Computed properties of In3Ga3As4Sb2 (P3m1)

The starting structure is that of GaAs (F-43m), with 1/3 of the As replaced by Sb and 1/2 of the Ga replaced by In in one ordered arrangement.

PBEsol: plane-wave DFT (Quantum ESPRESSO), gave the structure
PET-OMat-S: machine-learned potential, relaxed for itself

Computing times, on virtual CPUs of a shared server
Method | k-points | One run
PBEsol (Quantum ESPRESSO) | 7×7×1 | 2.6 min on 6 CPUs
TPSS (VASP) | 7×7×1 | not given
HSE06 (VASP) | 4×4×1 | not given
PET-OMat-S | n/a | under 1 s on 1 CPU
One run is the wall time to compute the 12-atom cell from scratch, at fixed geometry with those k-points, plus any analysis of its bands, orbitals and charges, which differs between methods.

The crystal is trigonal, P3m1 (No. 156), with a = 4.259 Å, c = 20.950 Å. Its sites are Ga 1c (2/3, 1/3, 0.8303), 1a (0, 0, 0.5103), 1c (2/3, 1/3, 0.3401); As 1a (0, 0, 0.8638), 1c (2/3, 1/3, 0.7131), 1b (1/3, 2/3, 0.5438), 1b (1/3, 2/3, 0.0334); In 1a (0, 0, 0.9895), 1b (1/3, 2/3, 0.6700), 1b (1/3, 2/3, 0.1577); Sb 1a (0, 0, 0.3834), 1c (2/3, 1/3, 0.2146).

Property | Method and value
Formation energy (eV/atom) | PBEsol gives −0.152, PET-OMat-S gives −0.182
Volume per atom (Å³) | PBEsol gives 27.42, PET-OMat-S gives 28.89
Bulk modulus (GPa) | PET-OMat-S gives 47

It has no band gap in PBEsol.

At 0 K, PET-OMat-S finds a vibration that is very soft or unstable.